Computed properties of TiNbMoSi5 (P4/mmm)

This crystal was derived from TiNbMoAl5 (P4/mmm; itself made from Ti3Al5 by substitution) by replacing Al by Si.

Method
Our DFT code relaxed the cell in r2SCAN, with our DFT code's soft PAW datasets, plane waves to 500 eV, Gaussian smearing of 0.1 eV. A copy was also relaxed with the hybrid HSE06 (our DFT code), PBEsol (our DFT code) and the machine-learned potential PET-OMat-S.

Computing times, on virtual CPUs of a shared Intel Xeon server
Method | k-points | One run
r2SCAN (our DFT code) | 10×10×5 | 66 s on 1 CPU
r2SCAN (GPAW) | 10×10×5 | not given
PBEsol (our DFT code) | 10×10×5 | 54 s on 1 CPU
r2SCAN (our DFT code, second run) | 10×10×5 | 44 s on 1 CPU
HSEsol (our DFT code) | 8×8×4 | 1.9 min on 2 CPUs
HSE06 (our DFT code) | 8×8×4 | 77 s on 4 CPUs
PET-OMat-S | n/a | under 1 s on 1 CPU
PBEsol+DMFT (w2dynamics) | 10×10×6 | not given
One run is the wall time to compute the 8-atom cell from scratch, at fixed geometry with those k-points, plus any analysis of its bands, orbitals and charges, which differs between methods. DMFT's k-points and times are for primitive cells, which can have fewer atoms, and one run covers its bands and all the iterations of its loop.

A machine-learned potential finds that this structure, once disturbed, distorts and gains at least 231 meV per atom. HSE06 tends to make a metal's bands too wide and its moments too large, so a GGA is often nearer to measurement. The density of states is a broadened average over interpolated bands, and can be 20% or more from the value at the Fermi level itself.

Structure
The crystal is tetragonal (P4/mmm). Its primitive cell in POSCAR format:
TiNbMoSi5
1.0
3.9186 0 0
0 3.9186 0
0 0 7.4907
Si Ti Nb Mo
5 1 1 1
Direct
0 0.5 0.2516
0 0.5 0.7484
0.5 0 0.2516
0.5 0 0.7484
0 0 0
0.5 0.5 0
0 0 0.5
0.5 0.5 0.5

Properties
Property | Method and value
Formation energy (eV/atom) | r2SCAN gives 0.052, HSE06 gives 0.041, PBEsol gives −0.104, PET-OMat-S gives −0.029
Volume per atom (Å³) | r2SCAN gives 14.38, HSE06 gives 14.37, PBEsol gives 14.27, PET-OMat-S gives 14.70
Density of states at E_F (states/eV per atom) | r2SCAN gives 0.70, HSE06 gives 0.52, PBEsol gives 0.76
Highest phonon at Γ (cm⁻¹) | HSE06 gives 363, PBEsol gives 350, PET-OMat-S gives 316

It has no band gap in r2SCAN. It has none in HSEsol or HSE06 either. Dynamical mean-field theory (PBEsol+DMFT in w2dynamics; U = 3.2 eV and J = 0.53 eV on Mo d; U = 3 eV and J = 0.48 eV on Nb d; U = 3.7 eV and J = 0.57 eV on Ti d) describes the paramagnet at 600 K. Such results depend on U and J. The paramagnet is a Fermi liquid. It has a mass enhancement of 1.1 and no large unscreened d moment.

Stability
At 0 K, PBEsol finds it unstable against strain. In r2SCAN it is unstable against its elements.